Relaxed structures: Ga3Al5As8

In Ga3Al5As8, one Al atom in 10 (site 2 of 5) was replaced by Si or Cd. All runs used one cell of 32 atoms, in which the atoms and the lattice relaxed.

Ga3Al5As8 (Pm), relaxed in r2SCAN+rVV10:
{"group": "Pm", "cell": {"a": 8.003, "b": 4.004, "c": 11.308, "beta": 90.0}, "sites": [["Al", "1a", 0.2496, 0, 0.2495], ["Al", "1a", 0.2503, 0, 0.7498], ["Al", "1b", 0.5, 0.5, 0.9996], ["Al", "1b", 0.5004, 0.5, 0.4999], ["Al", "1b", 0.9995, 0.5, 0.5], ["As", "1a", 0.0001, 0, 0.3753], ["As", "1a", 0.0002, 0, 0.8752], ["As", "1a", 0.5, 0, 0.3749], ["As", "1a", 0.5001, 0, 0.8751], ["As", "1b", 0.2499, 0.5, 0.6249], ["As", "1b", 0.25, 0.5, 0.1248], ["As", "1b", 0.7497, 0.5, 0.1251], ["As", "1b", 0.75, 0.5, 0.6252], ["Ga", "1a", 0.7503, 0, 0.7504], ["Ga", "1a", 0.7506, 0, 0.25], ["Ga", "1b", 0.9992, 0.5, 0.0002]]}

Si substituting for Al (site 2 of 5) in Ga3Al5As8 (Pm), 1 in 10, relaxed in r2SCAN:
32
Lattice="0 8.1132 0 -8.0044 4.0566 -0.0033 0.0046 -4.0566 11.2415" pbc="T T T"
Al -4 4.057 0.015
Al -4.004 8.113 0.014
As -4.003 2.029 1.418
As -7.998 6.086 1.384
As -4.003 6.084 1.418
As -7.998 10.14 1.384
Ga -1.977 2.038 2.815
Al -6.021 6.091 2.823
Ga -1.977 6.075 2.815
Al -6.021 10.135 2.823
As -1.946 0 4.242
As -6.064 4.057 4.244
As -2.019 4.057 4.21
As -5.982 8.113 4.207
Al -3.986 0 5.643
Al -4.014 4.057 5.641
Al 0.001 4.057 5.593
Si -0.008 0 5.675
As -7.996 2.014 6.973
As -4.001 2.029 7.016
As -7.996 6.099 6.973
As -4.001 6.085 7.016
Ga -1.995 -2.024 8.426
Al -6 2.029 8.431
Ga -1.995 2.024 8.426
Al -6 6.084 8.431
As -6.001 0 9.82
As -1.998 0 9.822
As -5.997 4.057 9.82
As -1.995 4.057 9.816
Ga 0 0 11.237
Ga -0.001 4.057 11.238

Si substituting for Al (site 2 of 5) in Ga3Al5As8 (Pm), 1 in 10, relaxed in PBEsol:
32
Lattice="0 8.0918 0 -7.9834 4.0459 0.002 -0.0028 -4.0459 11.2544" pbc="T T T"
Al -3.994 4.046 0.017
Al -3.992 8.092 0.016
As -3.992 2.024 1.425
As -7.979 6.071 1.388
As -3.992 6.068 1.425
As -7.979 10.113 1.388
Ga -1.97 2.034 2.819
Al -6.006 6.076 2.832
Ga -1.97 6.058 2.819
Al -6.006 10.108 2.832
As -1.938 0 4.239
As -2.02 4.046 4.211
As -5.964 8.092 4.218
As -6.056 4.046 4.253
Al -0.002 4.046 5.593
Al -3.971 0 5.654
Si -0.011 0 5.671
Al -4.008 4.046 5.652
As -0.003 -2.023 6.982
As -3.991 2.023 7.031
As -0.003 2.023 6.982
As -3.991 6.069 7.031
Ga -1.995 -2.016 8.446
Al -5.989 2.027 8.446
Ga -1.995 2.016 8.446
Al -5.989 6.065 8.446
As -5.999 0 9.833
As -2.001 0 9.839
As -5.991 4.046 9.838
As -1.995 4.046 9.828
Ga -0.007 0 11.249
Ga -0.009 4.046 11.251

Si substituting for Al (site 2 of 5) in Ga3Al5As8 (Pm), 1 in 10, relaxed in r2SCAN+rVV10:
32
Lattice="0 8.0883 0 -7.9794 4.0442 -0.0018 0.0025 -4.0442 11.2073" pbc="T T T"
Al -3.987 4.044 0.016
Al -3.99 8.088 0.015
As -3.99 2.023 1.416
As -7.974 6.067 1.38
As -3.99 6.065 1.416
As -7.974 10.109 1.38
Ga -1.969 2.031 2.806
Al -6.003 6.072 2.816
Ga -1.969 6.057 2.806
Al -6.003 10.105 2.816
As -1.939 0 4.227
As -6.049 4.044 4.234
As -2.015 4.044 4.194
As -5.963 8.088 4.195
Al -3.973 0 5.627
Al -4.002 4.044 5.625
Al -0.001 4.044 5.574
Si -0.011 0 5.658
As -7.975 2.011 6.953
As -3.989 2.022 6.997
As -7.975 6.078 6.953
As -3.989 6.066 6.997
Ga -1.99 -2.017 8.403
Al -5.983 2.024 8.407
Ga -1.99 2.017 8.403
Al -5.983 6.064 8.407
As -5.986 0 9.791
As -1.994 0 9.792
As -5.981 4.044 9.793
As -1.99 4.044 9.786
Ga -0.003 0 11.202
Ga -0.004 4.044 11.204

Cd substituting for Al (site 2 of 5) in Ga3Al5As8 (Pm), 1 in 10, relaxed in r2SCAN:
32
Lattice="0 8.0013 0 -8.0749 4.0006 -0.0013 0.0019 -4.0006 11.4509" pbc="T T T"
Al -4.029 4.001 0.005
Al -4.048 8.001 0.002
Ga -0.005 8.001 0.003
As -4.04 1.999 1.405
As -0.001 2 1.441
As -4.04 6.002 1.405
As -0.001 6.001 1.441
Al -6.033 2.006 2.845
Ga -2.042 1.993 2.835
Al -6.033 5.996 2.845
Ga -2.042 6.009 2.835
As -2.119 0 4.232
As -5.937 4.001 4.222
As -2.005 4.001 4.279
As -6.072 8.001 4.284
Cd -8.066 4.001 5.693
Al -4.011 4.001 5.706
Al -0.004 4.001 5.69
Al -4.058 8.001 5.705
As -4.038 2 7.156
As -4.038 6.001 7.156
As -8.072 1.894 7.263
As -8.072 6.107 7.263
Al -6.04 1.981 8.611
Ga -2.028 2.02 8.597
Al -6.04 6.02 8.611
Ga -2.028 5.982 8.597
As -2.018 0 10.023
As -6.057 4.001 10.025
As -6.036 0 10.063
As -2.037 4.001 10.059
Ga -0.004 0 11.446

Cd substituting for Al (site 2 of 5) in Ga3Al5As8 (Pm), 1 in 10, relaxed in PBEsol:
32
Lattice="0 7.9876 0 -8.0656 3.9938 -0.0012 0.0016 -3.9938 11.4354" pbc="T T T"
Al -4.024 3.994 0.004
Al -4.045 7.988 0
Ga -0.007 7.988 0.003
As -4.033 1.995 1.406
As -0.004 1.997 1.439
As -4.033 5.992 1.406
As -0.004 5.99 1.439
Al -6.028 2.003 2.841
Ga -2.038 1.988 2.832
Al -6.028 5.985 2.841
Ga -2.038 6 2.832
As -2.102 0 4.234
As -5.943 3.994 4.226
As -2.004 3.994 4.27
As -6.065 7.988 4.28
Cd -8.055 3.994 5.691
Al -4.006 3.994 5.698
Al -0.006 3.994 5.684
Al -4.051 7.988 5.696
As -4.03 1.997 7.148
As -4.03 5.991 7.148
As 0.001 -2.09 7.247
As 0.001 2.09 7.247
Al -6.034 1.977 8.597
Ga -2.023 2.016 8.584
Al -6.034 6.011 8.597
Ga -2.023 5.971 8.584
As -2.014 0 10.007
As -6.055 3.994 10.012
As -2.033 3.994 10.043
As -6.034 0 10.052
Ga -0.006 0 11.43

Cd substituting for Al (site 2 of 5) in Ga3Al5As8 (Pm), 1 in 10, relaxed in r2SCAN+rVV10:
32
Lattice="0 7.9751 0 -8.051 3.9876 -0.0014 0.002 -3.9876 11.4192" pbc="T T T"
Al -4.016 3.988 0.005
Al -4.036 7.975 0.002
Ga -0.006 7.975 0.002
As -4.027 1.993 1.402
As -0.002 1.994 1.436
As -4.027 5.982 1.402
As -0.002 5.981 1.436
Al -6.017 1.999 2.837
Ga -2.035 1.986 2.826
Al -6.017 5.976 2.837
Ga -2.035 5.989 2.826
As -2.11 0 4.22
As -5.922 3.988 4.212
As -2 3.988 4.265
As -6.054 7.975 4.273
Cd -8.043 3.988 5.679
Al -3.998 3.988 5.69
Al -0.005 3.988 5.672
Al -4.044 7.975 5.689
As -4.024 1.994 7.137
As -4.024 5.981 7.137
As 0.002 -2.098 7.244
As 0.002 2.098 7.244
Al -6.022 1.975 8.587
Ga -2.021 2.013 8.573
Al -6.022 6.001 8.587
Ga -2.021 5.962 8.573
As -6.019 0 10.037
As -2.011 0 9.994
As -6.041 3.988 9.998
As -2.031 3.988 10.031
Ga -0.005 0 11.414
